Computed properties of SrPtS2O (Cmcm)

SrPtS2O was modelled from SrNiO3 (P63/mmc) by replacing 66.7% of the O by S in an ordered pattern, then replacing Ni by Pt.

Method
We optimised the atoms and lattice with plane-wave r2SCAN in our DFT code, keeping the symmetry. We then ran the hybrid HSE06 (VASP) on the result. For comparison we relaxed it with PBEsol (our DFT code).

Computing times, on virtual CPUs of a shared AMD EPYC server
Method | k-points | One run
r2SCAN (our DFT code) | 6×6×5 | 73 s on 1 CPU
r2SCAN (VASP) | 6×6×5 | not given
PBEsol (our DFT code) | 6×6×5 | 42 s on 1 CPU
rMS-RPBEl (VASP) | 6×6×5 | not given
r2SCAN+rVV10 (our DFT code) | 6×6×5 | 47 s on 1 CPU
HSE06 (VASP) | 4×4×3 | not given
HISS+SOC (our DFT code) | 6×6×5 | 4.4 min on 16 CPUs
One run is the wall time to compute the 10-atom cell from scratch, at fixed geometry with those k-points, plus any analysis of its bands, orbitals and charges, which differs between methods.

The cell's proportions changed by 36% as it relaxed. A machine-learned potential finds that this structure, once disturbed, distorts and gains at least 114 meV per atom. Spin-orbit coupling is left out of the properties listed below, though the crystal holds Pt. The formation energy's elemental references include the S8 molecule.

Properties
Method | Band gap (eV) | Formation energy (eV/atom) | Volume per atom (Å³) | Harmonic-mean electron mass (m_e)
r2SCAN | 0.45 | −1.183 | 19.76 | 0.609
HSE06 | 1.33 | n/a | n/a | n/a
PBEsol | 0.13 | −1.069 | 19.13 | n/a

In r2SCAN the gap is indirect; the valence edge is mainly O p and Pt d; the conduction edge is mainly S p and Pt d. The hybrid HISS+SOC in our DFT code disagrees on the band gap, giving 1.90 eV.

Stability
At 0 K, PBEsol finds it unstable, with imaginary vibration at the zone centre (down to 134i cm⁻¹).

Structure
The crystal is orthorhombic (Cmcm). Its primitive cell in extended XYZ format, in Å:
10
Lattice="6.1805 -0.0831 0 -3.1622 5.4771 0 0 0 5.8832" pbc="T T T"
S 2.895 3.519 4.412
S 0.123 1.875 1.471
S -1.477 4.646 1.471
S 4.495 0.748 4.412
O 1.234 0.712 4.412
O 1.785 4.682 1.471
Pt 0 0 2.942
Pt 0 0 0
Sr -0.166 3.555 4.412
Sr 3.185 1.839 1.471